Relaxed structures: La2YGaN

One point defect at a time was put into La2YGaN: Y vacancy; La vacancy. The perfect cell has 30 atoms. Its lattice was held, and the atoms relaxed.

La2YGaN (P4/mmm), relaxed in r2SCAN:
{"group": "P4/mmm", "cell": {"a": 5.068, "c": 4.783}, "sites": [["Ga", "1c", 0.5, 0.5, 0], ["La", "2e", 0, 0.5, 0.5], ["N", "1b", 0, 0, 0.5], ["Y", "1a", 0, 0, 0]]}

La2YGaN (P4/mmm), relaxed in PBEsol:
{"group": "P4/mmm", "cell": {"a": 5.003, "c": 4.725}, "sites": [["Ga", "1c", 0.5, 0.5, 0], ["La", "2e", 0, 0.5, 0.5], ["N", "1b", 0, 0, 0.5], ["Y", "1a", 0, 0, 0]]}

A neutral Y vacancy in La2YGaN (P4/mmm), 30-atom cell, relaxed in r2SCAN:
{"group": "C2/m", "cell": {"a": 13.936, "b": 10.135, "c": 10.825, "beta": 105.43}, "sites": [["Ga", "4h", 0, 0.2549, 0.5], ["Ga", "8j", 0.1792, 0.2657, 0.1717], ["La", "4f", 0.25, 0.25, 0.5], ["La", "4i", 0.0943, 0.5, 0.3233], ["La", "4i", 0.0945, 0, 0.2911], ["La", "4i", 0.2417, 0, 0.9971], ["La", "8j", 0.0824, 0.2435, 0.8442], ["N", "4i", 0.083, 0.5, 0.8362], ["N", "4i", 0.0845, 0, 0.8114], ["N", "4i", 0.2463, 0, 0.4861], ["Y", "2b", 0, 0.5, 0], ["Y", "4i", 0.1424, 0, 0.6363], ["Y", "4i", 0.1464, 0.5, 0.655]]}

A neutral Y vacancy in La2YGaN (P4/mmm), 30-atom cell, relaxed in PBEsol:
{"group": "C2/m", "cell": {"a": 13.763, "b": 10.007, "c": 10.693, "beta": 105.46}, "sites": [["Ga", "4h", 0, 0.2553, 0.5], ["Ga", "8j", 0.1801, 0.2671, 0.1718], ["La", "4f", 0.25, 0.25, 0.5], ["La", "4i", 0.0941, 0.5, 0.324], ["La", "4i", 0.095, 0, 0.2891], ["La", "4i", 0.2409, 0, 0.9985], ["La", "8j", 0.0818, 0.2441, 0.8437], ["N", "4i", 0.0842, 0.5, 0.8367], ["N", "4i", 0.0846, 0, 0.812], ["N", "4i", 0.2448, 0, 0.4854], ["Y", "2b", 0, 0.5, 0], ["Y", "4i", 0.142, 0, 0.6351], ["Y", "4i", 0.1462, 0.5, 0.654]]}

A neutral La vacancy in La2YGaN (P4/mmm), 30-atom cell, relaxed in r2SCAN:
{"group": "C2/m", "cell": {"a": 13.936, "b": 10.135, "c": 10.825, "beta": 105.43}, "sites": [["Ga", "4i", 0.0868, 0, 0.8404], ["Ga", "4i", 0.0914, 0.5, 0.8457], ["Ga", "4i", 0.2449, 0, 0.5055], ["La", "2c", 0, 0, 0.5], ["La", "4g", 0, 0.258, 0], ["La", "4i", 0.1493, 0, 0.1712], ["La", "4i", 0.1865, 0.5, 0.1711], ["La", "8j", 0.1668, 0.2763, 0.6602], ["N", "4h", 0, 0.2438, 0.5], ["N", "8j", 0.1664, 0.2521, 0.1729], ["Y", "4e", 0.25, 0.25, 0], ["Y", "8j", 0.0773, 0.2919, 0.3379]]}

A neutral La vacancy in La2YGaN (P4/mmm), 30-atom cell, relaxed in PBEsol:
{"group": "C2/m", "cell": {"a": 13.763, "b": 10.007, "c": 10.693, "beta": 105.46}, "sites": [["Ga", "4i", 0.0871, 0, 0.8397], ["Ga", "4i", 0.0912, 0.5, 0.8467], ["Ga", "4i", 0.2431, 0, 0.5056], ["La", "2c", 0, 0, 0.5], ["La", "4g", 0, 0.2554, 0], ["La", "4i", 0.1496, 0, 0.1709], ["La", "4i", 0.184, 0.5, 0.1689], ["La", "8j", 0.1668, 0.2762, 0.6607], ["N", "4h", 0, 0.2429, 0.5], ["N", "8j", 0.1669, 0.2515, 0.1741], ["Y", "4e", 0.25, 0.25, 0], ["Y", "8j", 0.0781, 0.2906, 0.3375]]}
